Relaxed structures: V6CrGe

A uniaxial stress strained V6CrGe along [001]. Positive strain is tensile. Indices refer to the conventional cell of the ordered crystal (Pm-3). The atoms and the rest of the lattice relaxed, so that the only stress is the imposed one.

V6CrGe (Pm-3), relaxed in PBEsol (VASP):
{"group": "Pm-3", "cell": {"a": 4.675}, "sites": [["Cr", "1a", 0, 0, 0], ["Ge", "1b", 0.5, 0.5, 0.5], ["V", "6f", 0, 0.5, 0.2416]]}

V6CrGe (Pm-3), relaxed in SCAN (VASP):
{"group": "Pm-3", "cell": {"a": 4.689}, "sites": [["Cr", "1a", 0, 0, 0], ["Ge", "1b", 0.5, 0.5, 0.5], ["V", "6f", 0, 0.5, 0.2423]]}

V6CrGe (Pm-3), -2.4% uniaxial strain along [001], relaxed in r2SCAN (VASP):
{"group": "Pmmm", "cell": {"a": 4.594, "b": 4.738, "c": 4.743}, "sites": [["Cr", "1a", 0, 0, 0], ["Ge", "1h", 0.5, 0.5, 0.5], ["V", "2k", 0.2418, 0.5, 0], ["V", "2n", 0, 0.2415, 0.5], ["V", "2s", 0.5, 0, 0.2437]]}

V6CrGe (Pm-3), -2.4% uniaxial strain along [001], relaxed in PBEsol (VASP):
{"group": "Pmmm", "cell": {"a": 4.562, "b": 4.707, "c": 4.709}, "sites": [["Cr", "1a", 0, 0, 0], ["Ge", "1h", 0.5, 0.5, 0.5], ["V", "2k", 0.2413, 0.5, 0], ["V", "2n", 0, 0.2409, 0.5], ["V", "2s", 0.5, 0, 0.2435]]}

V6CrGe (Pm-3), -1.2% uniaxial strain along [001], relaxed in r2SCAN (VASP):
{"group": "Pmmm", "cell": {"a": 4.651, "b": 4.722, "c": 4.724}, "sites": [["Cr", "1a", 0, 0, 0], ["Ge", "1h", 0.5, 0.5, 0.5], ["V", "2k", 0.2419, 0.5, 0], ["V", "2n", 0, 0.2418, 0.5], ["V", "2s", 0.5, 0, 0.2428]]}

V6CrGe (Pm-3), -1.2% uniaxial strain along [001], relaxed in PBEsol (VASP):
{"group": "Pmmm", "cell": {"a": 4.619, "b": 4.69, "c": 4.691}, "sites": [["Cr", "1a", 0, 0, 0], ["Ge", "1h", 0.5, 0.5, 0.5], ["V", "2k", 0.2414, 0.5, 0], ["V", "2n", 0, 0.2412, 0.5], ["V", "2s", 0.5, 0, 0.2424]]}

V6CrGe (Pm-3), +1.2% uniaxial strain along [001], relaxed in r2SCAN (VASP):
{"group": "Pmmm", "cell": {"a": 4.691, "b": 4.693, "c": 4.764}, "sites": [["Cr", "1a", 0, 0, 0], ["Ge", "1h", 0.5, 0.5, 0.5], ["V", "2k", 0.2424, 0.5, 0], ["V", "2n", 0, 0.2416, 0.5], ["V", "2s", 0.5, 0, 0.2423]]}

V6CrGe (Pm-3), +1.2% uniaxial strain along [001], relaxed in PBEsol (VASP):
{"group": "Pmmm", "cell": {"a": 4.659, "b": 4.66, "c": 4.731}, "sites": [["Cr", "1a", 0, 0, 0], ["Ge", "1h", 0.5, 0.5, 0.5], ["V", "2k", 0.242, 0.5, 0], ["V", "2n", 0, 0.241, 0.5], ["V", "2s", 0.5, 0, 0.2418]]}

V6CrGe (Pm-3), +2.4% uniaxial strain along [001], relaxed in r2SCAN (VASP):
{"group": "Pmmm", "cell": {"a": 4.675, "b": 4.681, "c": 4.82}, "sites": [["Cr", "1a", 0, 0, 0], ["Ge", "1h", 0.5, 0.5, 0.5], ["V", "2k", 0.2428, 0.5, 0], ["V", "2n", 0, 0.2413, 0.5], ["V", "2s", 0.5, 0, 0.2425]]}

V6CrGe (Pm-3), +2.4% uniaxial strain along [001], relaxed in PBEsol (VASP):
{"group": "Pmmm", "cell": {"a": 4.644, "b": 4.648, "c": 4.787}, "sites": [["Cr", "1a", 0, 0, 0], ["Ge", "1h", 0.5, 0.5, 0.5], ["V", "2k", 0.2426, 0.5, 0], ["V", "2n", 0, 0.2405, 0.5], ["V", "2s", 0.5, 0, 0.2419]]}

V6CrGe (Pm-3), +2.4% uniaxial strain along [001], relaxed in SCAN (VASP):
{"group": "Pmmm", "cell": {"a": 4.659, "b": 4.663, "c": 4.802}, "sites": [["Cr", "1a", 0, 0, 0], ["Ge", "1h", 0.5, 0.5, 0.5], ["V", "2j", 0.2412, 0, 0.5], ["V", "2o", 0.5, 0.2437, 0], ["V", "2r", 0, 0.5, 0.2434]]}

V6CrGe (Pm-3), +2.4% uniaxial strain along [001], other dimensions held, relaxed in r2SCAN (VASP):
{"group": "Pmmm", "cell": {"a": 4.707, "b": 4.707, "c": 4.82}, "sites": [["Cr", "1a", 0, 0, 0], ["Ge", "1h", 0.5, 0.5, 0.5], ["V", "2j", 0.2414, 0, 0.5], ["V", "2o", 0.5, 0.2426, 0], ["V", "2r", 0, 0.5, 0.2423]]}

V6CrGe (Pm-3), +2.4% uniaxial strain along [001], other dimensions held, relaxed in PBEsol (VASP):
{"group": "Pmmm", "cell": {"a": 4.675, "b": 4.675, "c": 4.787}, "sites": [["Cr", "1a", 0, 0, 0], ["Ge", "1h", 0.5, 0.5, 0.5], ["V", "2j", 0.2406, 0, 0.5], ["V", "2o", 0.5, 0.2422, 0], ["V", "2r", 0, 0.5, 0.2418]]}
